Relaxed structures: Hf3TaS3Se5

Biaxial strain was applied to a sheet of Hf3TaS3Se5 in its plane. Positive strain is tensile. Only the atoms relaxed in the strained cells.

A sheet of Hf3TaS3Se5, +0.5% biaxial strain in its plane, relaxed in LDA (GPAW):
12
Lattice="12.3805 0 0 0 3.5708 0 0 0 16.2756" pbc="T T F"
Se 2.054 0 6.54
Se 8.216 0 6.534
Se 5.215 1.785 6.515
S 11.35 1.785 6.729
Ta 6.176 0 8.107
Hf 3.129 1.785 8.149
Hf 12.348 0 8.161
Hf 9.298 1.785 8.162
S 4.2 0 9.542
S 10.274 0 9.597
Se 7.144 1.785 9.703
Se 1.069 1.785 9.771

A sheet of Hf3TaS3Se5, +1% biaxial strain in its plane, relaxed in LDA (GPAW):
12
Lattice="12.4421 0 0 0 3.5886 0 0 0 16.2756" pbc="T T F"
Se 2.065 0 6.549
Se 8.254 0 6.541
Se 5.242 1.794 6.523
S 11.407 1.794 6.737
Ta 6.206 0 8.108
Hf 3.145 1.794 8.15
Hf 12.409 0 8.161
Hf 9.345 1.794 8.161
S 4.222 0 9.535
S 10.325 0 9.588
Se 7.18 1.794 9.696
Se 1.074 1.794 9.762

A sheet of Hf3TaS3Se5, +2% biaxial strain in its plane, relaxed in LDA (GPAW):
12
Lattice="12.5653 0 0 0 3.6241 0 0 0 16.2756" pbc="T T F"
Se 5.295 1.812 6.538
Se 2.088 0 6.567
Se 8.331 0 6.556
S 11.52 1.812 6.752
Ta 6.266 0 8.11
Hf 12.53 0 8.16
Hf 3.179 1.812 8.15
Hf 9.438 1.812 8.159
S 4.266 0 9.521
S 10.425 0 9.57
Se 1.084 1.812 9.745
Se 7.252 1.812 9.681
